Relaxed structures: TiRuPtAl

Films of TiRuPtAl with (110) faces were cut to different thicknesses. Each has the bulk's composition, and bare surfaces. The in-plane lattice was held at the bulk's, and all atoms relaxed.

TiRuPtAl (P4mm), relaxed in r2SCAN:
{"group": "P4mm", "cell": {"a": 3.141, "c": 5.855}, "sites": [["Al", "1a", 0, 0, 0.4976], ["Pt", "1b", 0.5, 0.5, 0.7453], ["Ru", "1b", 0.5, 0.5, 0.2483], ["Ti", "1a", 0, 0, 0.0088]]}

TiRuPtAl (P4mm), relaxed in r2SCAN+D3(BJ):
{"group": "P4mm", "cell": {"a": 3.124, "c": 5.83}, "sites": [["Al", "1a", 0, 0, 0.4975], ["Pt", "1b", 0.5, 0.5, 0.745], ["Ru", "1b", 0.5, 0.5, 0.2486], ["Ti", "1a", 0, 0, 0.0089]]}

The (110) surface of TiRuPtAl (P4mm), 4.4 Å film, relaxed in r2SCAN:
8
Lattice="5.8551 0 0 0 4.4411 0 0 0 15.2129" pbc="T T F"
Al 2.951 2.221 6.44
Ti 5.751 2.221 6.537
Pt 1.527 0 6.622
Ru 4.409 0 6.652
Pt 1.527 2.221 8.59
Ru 4.409 2.221 8.561
Ti 5.751 0 8.676
Al 2.951 0 8.773

The (110) surface of TiRuPtAl (P4mm), 4.4 Å film, relaxed in PBEsol:
8
Lattice="5.8241 0 0 0 4.4239 0 0 0 15.2129" pbc="T T F"
Al 2.931 2.212 6.414
Ti 5.721 2.212 6.54
Pt 1.522 0 6.634
Ru 4.386 0 6.664
Ru 4.386 2.212 8.549
Pt 1.522 2.212 8.579
Ti 5.721 0 8.673
Al 2.931 0 8.799

The (110) surface of TiRuPtAl (P4mm), 4.4 Å film, relaxed in r2SCAN+D3(BJ):
8
Lattice="5.8298 0 0 0 4.418 0 0 0 15.2129" pbc="T T F"
Al 2.937 2.209 6.429
Ti 5.73 2.209 6.527
Pt 1.52 0 6.621
Ru 4.388 0 6.652
Pt 1.52 2.209 8.592
Ru 4.388 2.209 8.561
Ti 5.73 0 8.686
Al 2.937 0 8.784

The (110) surface of TiRuPtAl (P4mm), 6.6 Å film, relaxed in r2SCAN:
12
Lattice="5.8551 0 0 0 4.4411 0 0 0 17.4258" pbc="T T F"
Al 2.94 2.221 6.424
Ti 5.771 2.221 6.483
Pt 1.534 0 6.636
Ru 4.382 0 6.664
Al 2.963 0 8.713
Ti 5.761 0 8.713
Pt 1.509 2.221 8.713
Ru 4.426 2.221 8.713
Pt 1.534 0 10.789
Ru 4.382 0 10.762
Ti 5.771 2.221 10.943
Al 2.94 2.221 11.002

The (110) surface of TiRuPtAl (P4mm), 6.6 Å film, relaxed in PBEsol:
12
Lattice="5.8241 0 0 0 4.4239 0 0 0 17.4258" pbc="T T F"
Al 2.923 2.212 6.409
Ti 5.738 2.212 6.497
Pt 1.527 0 6.643
Ru 4.366 0 6.671
Al 2.944 0 8.713
Ti 5.728 0 8.713
Pt 1.498 2.212 8.713
Ru 4.401 2.212 8.713
Pt 1.527 0 10.782
Ru 4.366 0 10.755
Ti 5.738 2.212 10.928
Al 2.923 2.212 11.017

The (110) surface of TiRuPtAl (P4mm), 6.6 Å film, relaxed in r2SCAN+D3(BJ):
12
Lattice="5.8298 0 0 0 4.418 0 0 0 17.4258" pbc="T T F"
Al 2.927 2.209 6.419
Ti 5.747 2.209 6.478
Pt 1.527 0 6.635
Ru 4.363 0 6.662
Al 2.95 0 8.713
Ti 5.737 0 8.713
Pt 1.503 2.209 8.713
Ru 4.404 2.209 8.713
Pt 1.527 0 10.79
Ru 4.363 0 10.764
Ti 5.747 2.209 10.948
Al 2.927 2.209 11.007

The (110) surface of TiRuPtAl (P4mm), 8.9 Å film, relaxed in r2SCAN:
16
Lattice="5.8551 0 0 0 4.4411 0 0 0 19.6386" pbc="T T F"
Al 2.954 2.221 6.42
Ti 5.769 2.221 6.466
Pt 1.546 0 6.643
Ru 4.381 0 6.691
Ti 5.766 0 8.678
Pt 1.498 2.221 8.699
Ru 4.41 2.221 8.715
Al 2.951 0 8.76
Pt 1.498 0 10.94
Ru 4.41 0 10.923
Al 2.951 2.221 10.879
Ti 5.766 2.221 10.961
Ru 4.381 2.221 12.947
Pt 1.546 2.221 12.996
Al 2.954 0 13.219
Ti 5.769 0 13.173

The (110) surface of TiRuPtAl (P4mm), 8.9 Å film, relaxed in PBEsol:
16
Lattice="5.8241 0 0 0 4.4239 0 0 0 19.6386" pbc="T T F"
Al 2.936 2.212 6.408
Ti 5.738 2.212 6.483
Pt 1.539 0 6.655
Ru 4.363 0 6.704
Ti 5.734 0 8.687
Pt 1.488 2.212 8.693
Ru 4.389 2.212 8.715
Al 2.933 0 8.769
Pt 1.488 0 10.946
Ru 4.389 0 10.924
Al 2.933 2.212 10.87
Ti 5.734 2.212 10.951
Ru 4.363 2.212 12.935
Pt 1.539 2.212 12.984
Al 2.936 0 13.231
Ti 5.738 0 13.155

The (110) surface of TiRuPtAl (P4mm), 8.9 Å film, relaxed in r2SCAN+D3(BJ):
16
Lattice="5.8298 0 0 0 4.418 0 0 0 19.6386" pbc="T T F"
Al 2.94 2.209 6.42
Ti 5.747 2.209 6.464
Pt 1.538 0 6.647
Ru 4.362 0 6.694
Ti 5.742 0 8.683
Pt 1.492 2.209 8.702
Ru 4.389 2.209 8.718
Al 2.939 0 8.763
Pt 1.492 0 10.937
Ru 4.389 0 10.921
Al 2.939 2.209 10.876
Ti 5.742 2.209 10.956
Ru 4.362 2.209 12.945
Pt 1.538 2.209 12.992
Al 2.94 0 13.219
Ti 5.747 0 13.174

The (110) surface of TiRuPtAl (P4mm), 11.1 Å film, relaxed in r2SCAN:
20
Lattice="5.8551 0 0 0 4.4411 0 0 0 21.8515" pbc="T T F"
Al 2.962 2.221 6.411
Ti 5.767 2.221 6.457
Pt 1.547 0 6.638
Ru 4.383 0 6.701
Ti 5.764 0 8.656
Pt 1.5 2.221 8.686
Ru 4.409 2.221 8.747
Al 2.951 0 8.77
Pt 1.483 0 10.926
Ru 4.4 0 10.926
Al 2.947 2.221 10.926
Ti 5.794 2.221 10.926
Al 2.951 0 13.082
Ru 4.409 2.221 13.105
Ti 5.764 0 13.196
Pt 1.5 2.221 13.166
Pt 1.547 0 15.214
Ru 4.383 0 15.151
Al 2.962 2.221 15.441
Ti 5.767 2.221 15.394

The (110) surface of TiRuPtAl (P4mm), 11.1 Å film, relaxed in PBEsol:
20
Lattice="5.8241 0 0 0 4.4239 0 0 0 21.8515" pbc="T T F"
Al 2.945 2.212 6.407
Ti 5.739 2.212 6.48
Pt 1.54 0 6.654
Ru 4.364 0 6.715
Ti 5.732 0 8.668
Pt 1.49 2.212 8.688
Al 2.933 0 8.779
Ru 4.388 2.212 8.751
Pt 1.472 0 10.926
Ru 4.38 0 10.926
Al 2.927 2.212 10.926
Ti 5.761 2.212 10.926
Al 2.933 0 13.073
Ru 4.388 2.212 13.1
Ti 5.732 0 13.184
Pt 1.49 2.212 13.164
Ru 4.364 0 15.137
Pt 1.54 0 15.197
Al 2.945 2.212 15.445
Ti 5.739 2.212 15.371

The (110) surface of TiRuPtAl (P4mm), 11.1 Å film, relaxed in r2SCAN+D3(BJ):
20
Lattice="5.8298 0 0 0 4.418 0 0 0 21.8515" pbc="T T F"
Al 2.948 2.209 6.416
Ti 5.745 2.209 6.461
Pt 1.539 0 6.646
Ru 4.364 0 6.708
Ti 5.74 0 8.665
Pt 1.494 2.209 8.696
Al 2.938 0 8.776
Ru 4.388 2.209 8.754
Pt 1.477 0 10.926
Ru 4.38 0 10.926
Al 2.934 2.209 10.926
Ti 5.769 2.209 10.926
Al 2.938 0 13.076
Ru 4.388 2.209 13.098
Ti 5.74 0 13.186
Pt 1.494 2.209 13.156
Ru 4.364 0 15.144
Pt 1.539 0 15.205
Al 2.948 2.209 15.435
Ti 5.745 2.209 15.391
